Relaxed structures: SnGeSi6

In SnGeSi6, every Sn atom was replaced by C or Pb. Each began in the structure of SnGeSi6, and the atoms and the lattice relaxed within its symmetry.

SnGeSi6 (R3m), relaxed in r2SCAN (our DFT code):
{"group": "R3m", "cell": {"a": 7.935, "c": 9.698}, "sites": [["Ge", "3a", 0, 0, 0.9887], ["Si", "9b", 0.003, 0.5015, 0.2492], ["Si", "9b", 0.1745, 0.349, 0.337], ["Sn", "3a", 0, 0, 0.2529]]}

SnGeSi6 (R3m), relaxed in AM05 (SIESTA):
{"group": "R3m", "cell": {"a": 7.961, "c": 9.727}, "sites": [["Ge", "3a", 0, 0, 0.9886], ["Si", "9b", 0.0035, 0.5018, 0.249], ["Si", "9b", 0.1747, 0.3493, 0.337], ["Sn", "3a", 0, 0, 0.2534]]}

CGeSi6 (R3m), relaxed in r2SCAN (our DFT code):
{"group": "R3m", "cell": {"a": 7.353, "c": 9.044}, "sites": [["C", "3a", 0, 0, 0.2544], ["Ge", "3a", 0, 0, 0.0194], ["Si", "9b", 0.0067, 0.5033, 0.2493], ["Si", "9b", 0.035, 0.5175, 0.9928]]}

CGeSi6 (R3m), relaxed in PBEsol (our DFT code):
{"group": "R3m", "cell": {"a": 7.336, "c": 9.022}, "sites": [["C", "3a", 0, 0, 0.2534], ["Ge", "3a", 0, 0, 0.0198], ["Si", "9b", 0.0078, 0.5039, 0.2496], ["Si", "9b", 0.0371, 0.5185, 0.9927]]}

CGeSi6 (R3m), relaxed in AM05 (SIESTA):
{"group": "R3m", "cell": {"a": 7.365, "c": 9.063}, "sites": [["C", "3a", 0, 0, 0.2538], ["Ge", "3a", 0, 0, 0.0199], ["Si", "9b", 0.0079, 0.504, 0.2494], ["Si", "9b", 0.0365, 0.5183, 0.9927]]}

PbGeSi6 (R3m), relaxed in PBEsol (our DFT code):
{"group": "R3m", "cell": {"a": 7.969, "c": 9.724}, "sites": [["Ge", "3a", 0, 0, 0.9853], ["Pb", "3a", 0, 0, 0.2539], ["Si", "9b", 0.0031, 0.5016, 0.249], ["Si", "9b", 0.1769, 0.3539, 0.3379]]}

PbGeSi6 (R3m), relaxed in AM05 (SIESTA):
{"group": "R3m", "cell": {"a": 8.016, "c": 9.784}, "sites": [["Ge", "3a", 0, 0, 0.9851], ["Pb", "3a", 0, 0, 0.2539], ["Si", "9b", 0.0036, 0.5018, 0.249], ["Si", "9b", 0.1769, 0.3538, 0.338]]}
